Relaxed structures: Mg4Ag5Bi

In Mg4Ag5Bi, one Bi atom in 4 was replaced by Sn or Pb. All runs used one cell of 40 atoms, in which the atoms and the lattice relaxed.

Mg4Ag5Bi (P4/mmm), relaxed in SG4 (VASP) (doubtful: the k-mesh, or the interpolation on it, may be too coarse):
{"group": "P4/mmm", "cell": {"a": 3.347, "c": 16.84}, "sites": [["Ag", "1c", 0.5, 0.5, 0], ["Ag", "2h", 0.5, 0.5, 0.1904], ["Ag", "2h", 0.5, 0.5, 0.375], ["Bi", "1b", 0, 0, 0.5], ["Mg", "2g", 0, 0, 0.0949], ["Mg", "2g", 0, 0, 0.2832]]}

Mg4Ag5Bi (P4/mmm), relaxed in HSE12 (our DFT code) (doubtful: the k-mesh, or the interpolation on it, may be too coarse):
{"group": "P4/mmm", "cell": {"a": 3.393, "c": 17.07}, "sites": [["Ag", "1c", 0.5, 0.5, 0], ["Ag", "2h", 0.5, 0.5, 0.1909], ["Ag", "2h", 0.5, 0.5, 0.375], ["Bi", "1b", 0, 0, 0.5], ["Mg", "2g", 0, 0, 0.095], ["Mg", "2g", 0, 0, 0.2826]]}

Sn substituting for Bi in Mg4Ag5Bi (P4/mmm), 1 in 4, relaxed in r2SCAN (our DFT code):
{"group": "I4/mmm", "cell": {"a": 6.753, "c": 33.666}, "sites": [["Ag", "8f", 0.25, 0.25, 0.25], ["Ag", "16m", 0.2391, 0.2391, 0.0618], ["Ag", "16m", 0.2463, 0.2463, 0.3459], ["Bi", "2b", 0, 0, 0.5], ["Bi", "4c", 0, 0.5, 0], ["Mg", "4e", 0, 0, 0.1105], ["Mg", "4e", 0, 0, 0.2023], ["Mg", "4e", 0, 0, 0.2975], ["Mg", "4e", 0, 0, 0.3944], ["Mg", "8g", 0, 0.5, 0.108], ["Mg", "8g", 0, 0.5, 0.2023], ["Sn", "2a", 0, 0, 0]]}

Sn substituting for Bi in Mg4Ag5Bi (P4/mmm), 1 in 4, relaxed in PBEsol (our DFT code):
{"group": "I4/mmm", "cell": {"a": 6.709, "c": 33.316}, "sites": [["Ag", "8f", 0.25, 0.25, 0.25], ["Ag", "16m", 0.2395, 0.2395, 0.0611], ["Ag", "16m", 0.2462, 0.2462, 0.3462], ["Bi", "2b", 0, 0, 0.5], ["Bi", "4c", 0, 0.5, 0], ["Mg", "4e", 0, 0, 0.1098], ["Mg", "4e", 0, 0, 0.2021], ["Mg", "4e", 0, 0, 0.2976], ["Mg", "4e", 0, 0, 0.3952], ["Mg", "8g", 0, 0.5, 0.1073], ["Mg", "8g", 0, 0.5, 0.2021], ["Sn", "2a", 0, 0, 0]]}

Sn substituting for Bi in Mg4Ag5Bi (P4/mmm), 1 in 4, relaxed in SG4 (VASP):
{"group": "I4/mmm", "cell": {"a": 6.707, "c": 33.326}, "sites": [["Ag", "8f", 0.25, 0.25, 0.25], ["Ag", "16m", 0.2401, 0.2401, 0.0607], ["Ag", "16m", 0.2465, 0.2465, 0.3463], ["Bi", "2b", 0, 0, 0.5], ["Bi", "4c", 0, 0.5, 0], ["Mg", "4e", 0, 0, 0.1094], ["Mg", "4e", 0, 0, 0.202], ["Mg", "4e", 0, 0, 0.2977], ["Mg", "4e", 0, 0, 0.3951], ["Mg", "8g", 0, 0.5, 0.1072], ["Mg", "8g", 0, 0.5, 0.202], ["Sn", "2a", 0, 0, 0]]}

Sn substituting for Bi in Mg4Ag5Bi (P4/mmm), 1 in 4, relaxed in HSE06 (our DFT code):
{"group": "I4/mmm", "cell": {"a": 6.804, "c": 33.749}, "sites": [["Ag", "8f", 0.25, 0.25, 0.25], ["Ag", "16m", 0.2406, 0.2406, 0.0608], ["Ag", "16m", 0.2469, 0.2469, 0.3465], ["Bi", "2b", 0, 0, 0.5], ["Bi", "4c", 0, 0.5, 0], ["Mg", "4e", 0, 0, 0.1095], ["Mg", "4e", 0, 0, 0.2021], ["Mg", "4e", 0, 0, 0.2978], ["Mg", "4e", 0, 0, 0.3946], ["Mg", "8g", 0, 0.5, 0.1074], ["Mg", "8g", 0, 0.5, 0.2021], ["Sn", "2a", 0, 0, 0]]}

Pb substituting for Bi in Mg4Ag5Bi (P4/mmm), 1 in 4, relaxed in r2SCAN (our DFT code) (doubtful: the k-mesh, or the interpolation on it, may be too coarse):
{"group": "I4/mmm", "cell": {"a": 6.745, "c": 33.92}, "sites": [["Ag", "8f", 0.25, 0.25, 0.25], ["Ag", "16m", 0.248, 0.248, 0.0634], ["Ag", "16m", 0.2494, 0.2494, 0.3449], ["Bi", "2b", 0, 0, 0.5], ["Bi", "4c", 0, 0.5, 0], ["Mg", "4e", 0, 0, 0.1094], ["Mg", "4e", 0, 0, 0.2026], ["Mg", "4e", 0, 0, 0.2972], ["Mg", "4e", 0, 0, 0.3913], ["Mg", "8g", 0, 0.5, 0.1089], ["Mg", "8g", 0, 0.5, 0.2027], ["Pb", "2a", 0, 0, 0]]}

Pb substituting for Bi in Mg4Ag5Bi (P4/mmm), 1 in 4, relaxed in PBEsol (our DFT code) (doubtful: the k-mesh, or the interpolation on it, may be too coarse):
{"group": "I4/mmm", "cell": {"a": 6.705, "c": 33.506}, "sites": [["Ag", "8f", 0.25, 0.25, 0.25], ["Ag", "16m", 0.2483, 0.2483, 0.0624], ["Ag", "16m", 0.2495, 0.2495, 0.3454], ["Bi", "2b", 0, 0, 0.5], ["Bi", "4c", 0, 0.5, 0], ["Mg", "4e", 0, 0, 0.1085], ["Mg", "4e", 0, 0, 0.2024], ["Mg", "4e", 0, 0, 0.2975], ["Mg", "4e", 0, 0, 0.3922], ["Mg", "8g", 0, 0.5, 0.108], ["Mg", "8g", 0, 0.5, 0.2024], ["Pb", "2a", 0, 0, 0]]}

Pb substituting for Bi in Mg4Ag5Bi (P4/mmm), 1 in 4, relaxed in SG4 (VASP) (doubtful: the k-mesh, or the interpolation on it, may be too coarse):
{"group": "I4/mmm", "cell": {"a": 6.706, "c": 33.507}, "sites": [["Ag", "8f", 0.25, 0.25, 0.25], ["Ag", "16m", 0.2484, 0.2484, 0.062], ["Ag", "16m", 0.2496, 0.2496, 0.3456], ["Bi", "2b", 0, 0, 0.5], ["Bi", "4c", 0, 0.5, 0], ["Mg", "4e", 0, 0, 0.1083], ["Mg", "4e", 0, 0, 0.2024], ["Mg", "4e", 0, 0, 0.2976], ["Mg", "4e", 0, 0, 0.3923], ["Mg", "8g", 0, 0.5, 0.1079], ["Mg", "8g", 0, 0.5, 0.2023], ["Pb", "2a", 0, 0, 0]]}

Pb substituting for Bi in Mg4Ag5Bi (P4/mmm), 1 in 4, relaxed in HSE06 (our DFT code) (doubtful: the k-mesh, or the interpolation on it, may be too coarse):
{"group": "I4/mmm", "cell": {"a": 6.796, "c": 34.006}, "sites": [["Ag", "8f", 0.25, 0.25, 0.25], ["Ag", "16m", 0.2489, 0.2489, 0.0623], ["Ag", "16m", 0.2498, 0.2498, 0.3456], ["Bi", "2b", 0, 0, 0.5], ["Bi", "4c", 0, 0.5, 0], ["Mg", "4e", 0, 0, 0.1086], ["Mg", "4e", 0, 0, 0.2024], ["Mg", "4e", 0, 0, 0.2975], ["Mg", "4e", 0, 0, 0.3918], ["Mg", "8g", 0, 0.5, 0.1082], ["Mg", "8g", 0, 0.5, 0.2024], ["Pb", "2a", 0, 0, 0]]}

Pb substituting for Bi in Mg4Ag5Bi (P4/mmm), 1 in 4, relaxed in HSE12 (our DFT code) (doubtful: the k-mesh, or the interpolation on it, may be too coarse):
{"group": "I4/mmm", "cell": {"a": 6.799, "c": 33.957}, "sites": [["Ag", "8f", 0.25, 0.25, 0.25], ["Ag", "16m", 0.2487, 0.2487, 0.0619], ["Ag", "16m", 0.2498, 0.2498, 0.3458], ["Bi", "2b", 0, 0, 0.5], ["Bi", "4c", 0, 0.5, 0], ["Mg", "4e", 0, 0, 0.1084], ["Mg", "4e", 0, 0, 0.2023], ["Mg", "4e", 0, 0, 0.2976], ["Mg", "4e", 0, 0, 0.3919], ["Mg", "8g", 0, 0.5, 0.1081], ["Mg", "8g", 0, 0.5, 0.2023], ["Pb", "2a", 0, 0, 0]]}
